BiSbIn2S6 (Pm)

This crystal was modelled from BiInS3 (P21/m) by replacing 50% of the Bi by Sb in an ordered pattern.

How was it computed?
Structure relaxed by PBEsol in our DFT code. Also run on that structure: the hybrid HSE06 (VASP). Relaxed separately: the machine-learned potential PET-OMat-S.

Computing times, on virtual CPUs of a shared Intel Xeon server
Method | k-points | One run
PBEsol (our DFT code) | 4×7×3 | 98 s on 1 CPU
r2SCAN (our DFT code) | 4×7×3 | 2.4 min on 1 CPU
MGGAC (VASP) | 4×7×3 | not given
DD-r2SCANH (our DFT code) | 2×4×2 | 4.9 min on 1 CPU
HSE06 (VASP) | 2×4×2 | not given
PET-OMat-S | n/a | under 1 s on 1 CPU
One run is the wall time to compute the 10-atom cell from scratch, at fixed geometry with those k-points, plus any analysis of its bands, orbitals and charges, which differs between methods. One run of DD-r2SCANH (our DFT code) leaves out the run for its permittivity.

Spin-orbit coupling is left out of the properties listed below, though the crystal holds Bi and Sb. The formation energy's elemental references include the S8 molecule.

What does the calculation predict?
Property | PBEsol | HSE06 | PET-OMat-S
Band gap (eV) | 0.89 | 1.55 | n/a
Formation energy (eV/atom) | −0.466 | n/a | −0.421
Volume per atom (Å³) | 24.65 | n/a | 26.00
Mean static permittivity | 39.5 | n/a | n/a
Bulk modulus (GPa) | 26 | n/a | 32

In PBEsol the gap is indirect; the valence edge is mainly S p.

What is known of its stability?
At 0 K, PBEsol finds no imaginary vibration at the zone centre, though r2SCAN in our DFT code finds almost no stiffness against one strain.

Where are the atoms?
data_BiSbIn2S6
_symmetry_space_group_name_H-M 'Pm'
_symmetry_Int_Tables_number 6
_cell_length_a 6.576
_cell_length_b 3.847
_cell_length_c 9.746
_cell_angle_alpha 90
_cell_angle_beta 90.61
_cell_angle_gamma 90
loop_
_atom_site_label
_atom_site_fract_x
_atom_site_fract_y
_atom_site_fract_z
S1 0.0861 0 0.1477
S2 0.9144 0.5 0.8474
S3 0.4126 0 0.8502
S4 0.5878 0.5 0.1446
S5 0.7543 0 0.5018
S6 0.2476 0.5 0.5154
In1 0.7467 0 0.0006
In2 0.2538 0.5 0.9913
Sb1 0.0856 0 0.6575
Bi1 0.9111 0.5 0.3435